Relaxed structures: Sr2HfTiO6

Films of Sr2HfTiO6 with (100) faces were cut to different thicknesses. Each has the bulk's composition, and bare surfaces. The in-plane lattice was held at the bulk's, and all atoms relaxed.

Sr2HfTiO6 (I4/m), relaxed in PBEsol (GPAW):
{"group": "I4/m", "cell": {"a": 5.61, "c": 8.067}, "sites": [["Hf", "2a", 0, 0, 0], ["O", "4e", 0, 0, 0.2564], ["O", "8h", 0.1986, 0.7124, 0.5], ["Sr", "4d", 0, 0.5, 0.25], ["Ti", "2b", 0, 0, 0.5]]}

The (100) surface of Sr2HfTiO6 (I4/m), 5.6 Å film, relaxed in PBEsol (GPAW):
20
Lattice="8.0674 0 0 0 5.6103 0 0 0 18.1971" pbc="T T F"
O 4.034 1.266 6.719
O 0 4.175 6.817
Sr 2.02 5.56 7.351
Sr 6.048 5.56 7.351
Hf 4.034 2.59 8.128
Ti 0 2.982 8.119
O 0 1.031 8.24
O 1.973 2.814 8.195
O 6.094 2.814 8.195
O 4.034 4.636 8.373
O 0 3.78 9.824
O 4.034 1.774 9.957
O 2.061 5.602 10.002
O 6.007 5.602 10.002
Hf 0 0.216 10.069
Ti 4.034 5.433 10.079
Sr 2.014 2.855 10.846
Sr 6.053 2.855 10.846
O 4.034 4.24 11.38
O 0 1.539 11.478

The (100) surface of Sr2HfTiO6 (I4/m), 8.4 Å film, relaxed in PBEsol (GPAW):
30
Lattice="8.0674 0 0 0 5.6103 0 0 0 20.9974" pbc="T T F"
O 4.034 0.967 6.682
O 0 4.375 6.75
Hf 4.034 2.59 7.734
O 1.971 2.782 7.745
O 6.097 2.782 7.745
Sr 2.007 5.567 7.654
Sr 6.06 5.567 7.654
Ti 0 2.983 7.831
O 0 1.075 8.705
O 4.034 4.494 8.851
O 4.034 1.647 9.451
O 0 3.841 9.453
Hf 0 0 10.499
O 2.069 0 10.499
Ti 4.034 0 10.499
O 5.998 0 10.499
Sr 2.064 2.805 10.499
Sr 6.003 2.805 10.499
O 0 1.769 11.545
O 4.034 3.963 11.547
O 4.034 1.116 12.146
O 0 4.535 12.293
Ti 0 2.628 13.167
Sr 2.007 0.043 13.344
Sr 6.06 0.043 13.344
O 1.971 2.828 13.252
O 6.097 2.828 13.252
Hf 4.034 3.021 13.263
O 0 1.235 14.247
O 4.034 4.644 14.315

The (100) surface of Sr2HfTiO6 (I4/m), 11.2 Å film, relaxed in PBEsol (GPAW):
40
Lattice="8.0674 0 0 0 5.6103 0 0 0 23.7977" pbc="T T F"
O 4.034 0.936 6.696
O 0 4.372 6.725
Sr 2.002 5.543 7.631
Sr 6.065 5.543 7.631
O 1.975 2.787 7.75
O 6.092 2.787 7.75
Hf 4.034 2.548 7.765
Ti 0 2.996 7.829
O 0 1.086 8.673
O 4.034 4.479 8.847
O 0 3.862 9.436
O 4.034 1.631 9.483
Hf 0 0.08 10.459
Sr 2.036 2.801 10.545
Sr 6.031 2.801 10.545
Ti 4.034 5.499 10.463
O 2.068 5.589 10.486
O 6 5.589 10.486
O 4.034 3.971 11.616
O 0 1.713 11.661
O 4.034 1.092 12.137
O 0 4.444 12.182
Sr 1.998 0.004 13.253
Sr 6.07 0.004 13.253
Hf 4.034 2.725 13.339
O 1.966 2.826 13.312
O 6.101 2.826 13.312
Ti 0 2.916 13.335
O 0 1.175 14.314
O 4.034 4.553 14.362
O 0 3.937 14.951
O 4.034 1.719 15.125
O 2.058 0.018 16.048
O 6.009 0.018 16.048
Hf 0 0.257 16.033
Ti 4.034 5.42 15.969
Sr 2.031 2.872 16.167
Sr 6.036 2.872 16.167
O 0 1.869 17.102
O 4.034 4.043 17.072
